Magnetic moments of Sr3ScNiO6 (R-3c)

The starting structure is Materials Project mp-17557.

VASP relaxed the atoms and the lattice in PBE+U, with PBE PAW potentials (O, Sc_sv, Ni_pv, Sr_sv), a 520 eV cutoff, Gaussian smearing of 0.05 eV, U = 6.2 eV on Ni d and 4×4×4 k-points along the computed cell's own vectors. r2SCAN was run once at that geometry, with no U, from the same starting spins. The spins are collinear and spin–orbit coupling is left out, so no moment has an orbital part. An atom's moment is the part within a sphere round it, so the atoms' moments needn't add up to the cell's. In a test, such moments on V to Ni lay typically 0.2 to 0.4 μB from measured ordered moments. In a test, a search of spin orders like the one below ended with antiparallel spins for three in four known antiferromagnets, and with parallel ones for seven in eight ferromagnets.

Computing times, on virtual CPUs of a shared Intel Xeon server
Method | k-points | Work | Runs | Total CPU time
PBE+U (VASP) | 4×4×4 | 1 cell of 22 atoms, relaxed | 8 | 6.7 h
r2SCAN (VASP) | 4×4×4 | 1 cell of 22 atoms, fixed geometry | 1 | 50 min
A total includes any relaxation, mostly from another method's geometry, and further runs for band edges, spin states, other properties or references, whose cells and meshes can differ.

In a metal, r2SCAN tends to overstate moments. The PBE+U formation energy is against the pure elements, each relaxed by the same method but with no U on Ni. It includes the fitted corrections of Wang et al. (2021) that the Materials Project uses: −0.687 eV for each O and −2.541 eV for each Ni. In a test on known compounds, such values lay typically 0.05 eV per atom from measured enthalpies, and over 0.18 in one case of ten. It doesn't show whether the crystal is stable against other compounds.

Property | Method and value
Net spin moment of the 22-atom cell | PBE+U gives 2.00 μB, r2SCAN gives 2.00 μB
Formation energy | PBE+U gives −2.864 eV/atom
Volume | PBE+U gives 13.70 Å³ per atom

In PBE+U the state given has parallel spins, and no gap or one of under 0.1 eV. Its spins started with sizes of 3 μB on Ni. The crystal was first relaxed from a start with parallel spins, and one other pattern of signs was then tried at that geometry. The first state is the one given. The other had antiparallel spins that cancel, and lay 30 meV per atom of Ni above it. An order that wasn't tried may lie lower. The relaxation kept the symmetry of the atoms and their starting spins. Any distortions of under 0.02 Å were then averaged out.

The crystal is trigonal (R-3c). Its 22-atom cell in POSCAR format:
Sr3ScNiO6
1.0
4.8804 2.8177 3.6528
-4.8804 2.8177 3.6528
0 -5.6354 3.6528
O Sc Ni Sr
12 2 2 6
Direct
0.29 0.0951 0.967
0.0951 0.967 0.29
0.967 0.29 0.0951
0.533 0.4049 0.21
0.4049 0.21 0.533
0.21 0.533 0.4049
0.71 0.9049 0.033
0.9049 0.033 0.71
0.033 0.71 0.9049
0.467 0.5951 0.79
0.79 0.467 0.5951
0.5951 0.79 0.467
0.25 0.25 0.25
0.75 0.75 0.75
0 0 0
0.5 0.5 0.5
0.8791 0.6209 0.25
0.25 0.8791 0.6209
0.75 0.1209 0.3791
0.1209 0.3791 0.75
0.6209 0.25 0.8791
0.3791 0.75 0.1209

Spin moments in μB, in the same order of atoms:
PBE+U: −0.07 −0.07 −0.07 −0.07 −0.07 −0.07 −0.07 −0.07 −0.07 −0.07 −0.07 −0.07 0.01 0.01 1.46 1.46 0.00 0.00 0.00 0.00 0.00 0.00
r2SCAN: 0.00 0.00 0.00 0.00 0.00 0.00 0.00 0.00 0.00 0.00 0.00 0.00 0.00 0.00 1.00 1.00 0.00 0.00 0.00 0.00 0.00 0.00

The measured lattice constant a is 9.6595 Å (James et al., 1996), while PBE+U gives 9.761 Å. The measured lattice constant c is 10.8546 Å (James et al., 1996), while PBE+U gives 10.959 Å.